Relaxed structures: Al3GaP2As2

In Al3GaP2As2, every P atom was replaced by N or Sb. Each began in the structure of Al3GaP2As2, and the atoms and the lattice relaxed within its symmetry.

Al3GaN2As2 (Fmm2), relaxed in PBE (VASP):
{"group": "Fmm2", "cell": {"a": 7.052, "b": 7.269, "c": 10.18}, "sites": [["Al", "4a", 0, 0, 0.5864], ["Al", "8b", 0.25, 0.25, 0.4068], ["As", "8d", 0.2393, 0, 0.7528], ["Ga", "4a", 0, 0, 0.1022], ["N", "8c", 0, 0.2413, 0.4962]]}
